CdHg2Zn2S5 (Imm2)

The starting structure is that of ZnS (F-43m), with 2/5 of the Zn replaced by Hg and 1/5 of the Zn replaced by Cd in one ordered arrangement.

How was it computed?
r2SCAN: meta-GGA DFT (VASP), gave the structure
HSE06@PBE: hybrid DFT (GPAW), at the r2SCAN geometry
PBE: plane-wave DFT (VASP), relaxed for itself

Computing times, on virtual CPUs of a shared server
Method | k-points | One run
r2SCAN (VASP) | 6×6×6 | not given
r2SCAN (GPAW) | 6×6×6 | 15 min on 8 CPUs
PBE (VASP) | 6×6×6 | not given
mBJ (VASP) | 6×6×6 | not given
HSE06@PBE (GPAW) | 4×4×4 | 26 min on 8 CPUs
One run is the wall time to compute the 10-atom cell from scratch, at fixed geometry with those k-points, plus any analysis of its bands, orbitals and charges, which differs between methods.

Spin-orbit coupling is left out of the properties listed below, though the crystal holds Hg. The formation energy's elemental references include the S8 molecule.

Where are the atoms?
The crystal is orthorhombic (Imm2). Its primitive cell in POSCAR format:
CdHg2Zn2S5
1.0
0 -4.0021 0
-5.6732 0 0
-2.8366 2.0011 -10.1765
S Zn Cd Hg
5 2 1 2
Direct
0.7091 0.569 0.4182
0.2909 0.9872 0.5818
0.8923 0.3308 0.7847
0.5 0.7283 0
0.1077 0.1155 0.2153
0.2041 0.8001 0.4082
0.7959 0.2083 0.5918
0 0.9989 0
0.3907 0.6152 0.7814
0.6093 0.3967 0.2186

What is known of its stability?
At 0 K, PBE finds no imaginary vibration at the zone centre.

What does the calculation predict?
Property | Method and value
Band gap (eV) | r2SCAN gives 0.99, HSE06@PBE gives 1.54, PBE gives 0.55
Formation energy (eV/atom) | r2SCAN gives −0.612, PBE gives −0.479
Volume per atom (Å³) | r2SCAN gives 23.11, PBE gives 23.85
Harmonic-mean electron mass (m_e) | r2SCAN gives 0.122, PBE gives 0.080

In r2SCAN the gap is direct; the valence edge is mainly S p; the conduction edge is mainly S s and Hg s. mBJ in the program VASP disagrees on the harmonic-mean electron mass, giving 0.229 m_e.